RuPt2Ag (R-3m)

This crystal was modelled from RuPt2Cu (R-3m; itself made from Pt by substitution) by replacing Cu by Ag.

Structure relaxed by PBE in the program VASP. Relaxed separately: the machine-learned potential PET-OMAD-S.

Computing times, on virtual CPUs of a shared server
Method | k-points | One run
PBE (VASP) | 15×15×15 | 4.7 min on 1 CPU
PET-OMAD-S | n/a | under 1 s on 1 CPU
One run is the wall time to compute the 4-atom cell from scratch, at fixed geometry with those k-points, plus any analysis of its bands, orbitals and charges, which differs between methods.

The plasma energy is the unscreened one, from the bands' slopes on the Fermi surface, which was sampled on a fine grid of its own, and not on the k-mesh. It is not the plasmon's energy, which is shifted by transitions between bands. Among metals that have been measured, Drude fits to optical data mostly come within 10% of such values for simple and noble metals. They are up to about 40% lower for transition metals and their compounds, and lower still for strongly correlated ones. The mean over directions is a root mean square. Spin-orbit coupling can matter with Pt: in tests on metals with 5d elements, it lowered the plasma energy by 5% typically and 17% at most. The product ρλ of resistivity and mean free path follows from the Fermi surface alone, which was sampled on a fine grid of its own, and not on the k-mesh. It assumes one mean free path λ for all electrons, and gives neither ρ nor λ by itself. The smaller it is, the less resistivity a thin film's or wire's surfaces add. As a guide to real films it is rough: among metals that have been measured, fits to resistivity against thickness match it for some, and are larger for most, at times tenfold. The mean over directions is a harmonic one, and can be far from the value in any one direction: here the values in the basal plane and along c differ by a factor of up to 1.8. Spin-orbit coupling can matter with Pt: in tests on W and Pt, it raised ρλ by 10 to 25%.

{"space_group": "R-3m (No. 166, hexagonal axes)", "abc_angstrom": [2.782, 2.782, 27.821], "angles": [90, 90, 120], "sites": [["Ag", "3b", 0, 0, 0.5], ["Ru", "3a", 0, 0, 0], ["Pt", "6c", 0, 0, 0.2545]]}

At 0 K, PET-OMAD-S finds no imaginary vibration in a supercell of 64 atoms. In PBE it is unstable against its elements.

Property | Method and value
Formation energy (eV/atom) | PBE gives 0.044, PET-OMAD-S gives 0.066
Volume per atom (Å³) | PBE gives 15.54, PET-OMAD-S gives 14.91
Drude plasma energy (mean over directions), in eV | PBE gives 6.15
Resistivity times mean free path, ρλ (mean over directions), in 10⁻¹⁶ Ω m² | PBE gives 6.62

It has no band gap in PBE, and the states at the Fermi level are mainly Pt d and Ru d.